Crystal record: Sr2Au3Sb3O8 (R32)

Sr2Au3Sb3O8 was modelled from Ba2Au3Bi3O8 (R32; itself made from SrPd3O4 by substitution) by replacing Bi by Sb, then replacing Ba by Sr.

Method
Structure relaxed by PBE in the program VASP. Relaxed separately: the machine-learned potential SevenNet-0.

Computing times, on virtual CPUs of a shared server
Method | k-points | One run
PBE (VASP) | 5×5×5 | 3.3 min on 2 CPUs
SevenNet-0 | n/a | under 1 s on 1 CPU
One run is the wall time to compute the 16-atom cell from scratch, at fixed geometry with those k-points, plus any analysis of its bands, orbitals and charges, which differs between methods.

A machine-learned potential finds that this structure, once disturbed, distorts and gains at least 162 meV per atom. The density of states is a broadened average over interpolated bands, and can be 20% or more from the value at the Fermi level itself. The k-mesh alone can make changes of about 3% in the density of states, so its trend here is hardly resolved.

Structure
The crystal is trigonal (R32). Its primitive cell in extended XYZ format, in Å:
16
Lattice="4.4502 2.5693 3.6755 -4.4502 2.5693 3.6755 0 -5.1386 3.6755" pbc="T T T"
O 0 0 0
O -2.212 -1.307 3.676
O -0.026 2.569 3.676
O 2.238 -1.262 3.676
O -2.215 -3.836 5.513
O -2.215 3.836 5.513
O 4.429 0 5.513
O 0 0 5.513
Sr 0 0 2.882
Sr 0 0 8.144
Au -2.22 0 5.513
Au 1.11 1.923 5.513
Au 1.11 -1.923 5.513
Sb 3.325 0.621 3.676
Sb -2.201 2.569 3.676
Sb -1.125 -3.19 3.676

Stability
At 0 K, SevenNet-0 finds it unstable, with imaginary vibration at the zone centre (down to 206i cm⁻¹).

Properties
Property | Method and value
Formation energy (eV/atom) | PBE gives −1.062, SevenNet-0 gives −1.070
Volume per atom (Å³) | PBE gives 15.76, SevenNet-0 gives 16.09
Density of states within 0.4 eV of E_F (states/eV per atom) | PBE gives 0.36

It has no band gap in PBE, and the states at the Fermi level are mainly O p and Au d.